Monoclinic GaSn2 from first principles

GaSn2 was built from InSn2 (C2/m) by replacing In by Ga.

Method
We optimised the atoms and lattice with plane-wave r2SCAN in our DFT code, keeping the symmetry. For comparison we relaxed it with PBEsol (our DFT code).

Computing times, on virtual CPUs of a shared AMD EPYC server
Method | k-points | One run
r2SCAN (our DFT code) | 12×12×4 | 50 s on 1 CPU
r2SCAN (VASP) | 12×12×4 | not given
PBEsol (our DFT code) | 12×12×4 | 37 s on 1 CPU
MS-PBEl (VASP) | 12×12×4 | not given
r2SCAN+D3(BJ)-ATM (our DFT code) | 12×12×4 | 22 s on 1 CPU
HSE06 (our DFT code) | 10×10×3 | 62 s on 2 CPUs
HISS (our DFT code) | 10×10×3 | 62 s on 2 CPUs
One run is the wall time to compute the 3-atom cell from scratch, at fixed geometry with those k-points, plus any analysis of its bands, orbitals and charges, which differs between methods.

A machine-learned potential finds that this structure, once disturbed, distorts and gains at least 25 meV per atom. The plasma energy is the unscreened one, from the bands' slopes on the Fermi surface, which was sampled on a fine grid of its own, and not on the k-mesh. It is not the plasmon's energy, which is shifted by transitions between bands. Among metals that have been measured, Drude fits to optical data mostly come within 10% of such values for simple and noble metals. They are up to about 40% lower for transition metals and their compounds, and lower still for strongly correlated ones. The mean over directions is a root mean square. The product ρλ of resistivity and mean free path follows from the Fermi surface alone, which was sampled on a fine grid of its own, and not on the k-mesh. It assumes one mean free path λ for all electrons, and gives neither ρ nor λ by itself. The smaller it is, the less resistivity a thin film's or wire's surfaces add. As a guide to real films it is rough: among metals that have been measured, fits to resistivity against thickness match it for some, and are larger for most, at times tenfold. The mean over directions is a harmonic one.

Structure
data_GaSn2
_symmetry_space_group_name_H-M 'C2/m'
_symmetry_Int_Tables_number 12
_cell_length_a 5.458
_cell_length_b 3.517
_cell_length_c 7.778
_cell_angle_alpha 90
_cell_angle_beta 99.49
_cell_angle_gamma 90
loop_
_atom_site_label
_atom_site_fract_x
_atom_site_fract_y
_atom_site_fract_z
Ga1 0 0 0
Sn1 0.2942 0 0.6914

Properties
Property | r2SCAN | PBEsol
Formation energy (eV/atom) | 0.230 | 0.031
Volume per atom (Å³) | 24.54 | 23.84
Drude plasma energy (mean over directions), in eV | 9.82 | 10.10
Resistivity times mean free path, ρλ (mean over directions), in 10⁻¹⁶ Ω m² | 7.32 | 6.95

It has no band gap in r2SCAN. It has none in HSE06 or HISS either.

Stability
At 0 K, local-orbital LDA in the program CP2K finds no imaginary vibration at the zone centre, though the machine-learned potential PET-OMat-S finds almost no stiffness against one strain. In r2SCAN it is unstable against its elements.